Al7InP4As2Sb2 (Cm)

Al7InP4As2Sb2 was derived from In4P2AsSb (Pm; itself made from In4P3As by substitution) by replacing 87.5% of the In by Al in an ordered pattern.

Method
We optimised the atoms and lattice with plane-wave PBEsol in VASP, keeping the symmetry. We then ran r2SCAN (VASP) on the result. For comparison we relaxed it with the machine-learned potential PET-OMAD-S.

Computing times, on virtual CPUs of a shared server
Method | k-points | Work | Runs | Total CPU time
PBEsol (VASP) | 4×4×4 | 5 cells of 16 atoms, relaxed | 54 | 6 h
r2SCAN (VASP) | 4×4×4 | 5 cells of 16 atoms, fixed geometry | 21 | 3.5 h
PET-OMAD-S | n/a | 5 cells of 16 atoms, relaxed, some with phonons and elastic constants | 253 | 2.9 min
This crystal was computed as one of a series. A total includes any relaxation, mostly from another method's geometry, and further runs for band edges, spin states, other properties or references, whose cells and meshes can differ.

Spin-orbit coupling is left out of the properties listed below, though the crystal holds Sb. The formation energy's elemental references include orthorhombic P.

Properties
Property | Method and value
Band gap (eV) | PBEsol gives 0.60, r2SCAN gives 0.98
Formation energy (eV/atom) | PBEsol gives −0.331, PET-OMAD-S gives −0.337
Volume per atom (Å³) | PBEsol gives 23.71, PET-OMAD-S gives 23.64
Bulk modulus (GPa) | PET-OMAD-S gives 66

In PBEsol the gap is direct in this ordered cell; the valence edge is mainly Sb p. The tight-binding model GFN1-xTB has no result, as it relaxes the crystal to another structure.

Stability
At 0 K, PET-OMAD-S finds no imaginary vibration at the zone centre. Its PBEsol energy of mixing from In4P2AsSb and Al4P2AsSb in the Pm structure is +4 meV/atom.

Structure
The crystal is monoclinic, Cm (No. 8), with a = 14.071 Å, b = 8.121 Å, c = 8.126 Å, β = 125.2°. Its sites are P 2a (0.8753, 0, 0.626), 2a (0.3702, 0, 0.611), 4b (0.1295, 0.240, 0.132); As 4b (0.1251, 0.250, 0.622); Al 2a (0.0077, 0, 0.992), 4b (0.2359, 0.252, 0.990), 4b (0.2541, 0.250, 0.498), 2a (0.0019, 0, 0.517), 2a (0.5034, 0, 0.519); In 2a (0.5057, 0, 0.994); Sb 2a (0.8763, 0, 0.125), 2a (0.3704, 0, 0.131).